Crystal record: ScBiAs2O8 (Pnc2)

ScBiAs2O8 was built from BiVO4 (Pbcn) by replacing V by As, then replacing 50% of the Bi by Sc in an ordered pattern.

Structure relaxed by r2SCAN in our DFT code. Also run on that structure: G0W0@r2SCAN (VASP). Relaxed separately: PBEsol (our DFT code).

Computing times, on virtual CPUs of a shared AMD EPYC server
Method | k-points | One run
r2SCAN (our DFT code) | 5×2×4 | 99 s on 1 CPU
PBEsol (our DFT code) | 5×2×4 | 62 s on 1 CPU
r2SCAN (our DFT code, second run) | 5×2×4 | 53 s on 1 CPU
HSE06 (our DFT code) | 4×2×3 | 1.9 min on 2 CPUs
HISS (our DFT code) | 4×2×3 | 1.9 min on 2 CPUs
G0W0@r2SCAN (VASP) | 3×1×3 | not given
evGW@r2SCAN (VASP) | 3×1×2 | not given
One run is the wall time to compute the 24-atom cell from scratch, at fixed geometry with those k-points, plus any analysis of its bands, orbitals and charges, which differs between methods. Semilocal runs correct the energies, forces and stresses of HSE06 (our DFT code) and HISS (our DFT code) for a coarse k-mesh, and a single run's time leaves them out.

The G0W0@r2SCAN k-mesh misses a band edge, which was reached by a step of 0.13 eV along the r2SCAN bands. Spin-orbit coupling is left out of the properties listed below, though the crystal holds Bi.

data_ScBiAs2O8
_symmetry_space_group_name_H-M 'Pnc2'
_symmetry_Int_Tables_number 30
_cell_length_a 5.122
_cell_length_b 4.794
_cell_length_c 11.647
_cell_angle_alpha 90
_cell_angle_beta 90
_cell_angle_gamma 90
loop_
_atom_site_label
_atom_site_fract_x
_atom_site_fract_y
_atom_site_fract_z
O1 0.7966 0.1565 0.2965
O2 0.283 0.3245 0.192
O3 0.6775 0.2455 0.0424
O4 0.1578 0.2508 0.4677
As1 0 0 0.3912
As2 0.5 0 0.6093
Sc1 0 0 0.1275
Bi1 0.5 0 0.8748

Property | r2SCAN | G0W0@r2SCAN | PBEsol
Band gap (eV) | 3.64 | 5.37 | 3.12
Formation energy (eV/atom) | −1.880 | n/a | −1.782
Volume per atom (Å³) | 11.92 | n/a | 11.83
Mean static permittivity | 28.5 | n/a | 26.5
Bulk modulus (GPa) | n/a | n/a | 138
Harmonic-mean hole mass (m_e) | 0.92 | n/a | 0.93

In r2SCAN the valence edge is mainly O p. evGW@r2SCAN tends to overestimate gaps. The self-consistent evGW@r2SCAN in the program VASP gives a band gap of 6.29 eV.

At 0 K, r2SCAN finds no imaginary vibration at the zone centre. Its r2SCAN energy of mixing from BiAsO4 and ScAsO4 in the Pbcn structure is +26 meV/atom.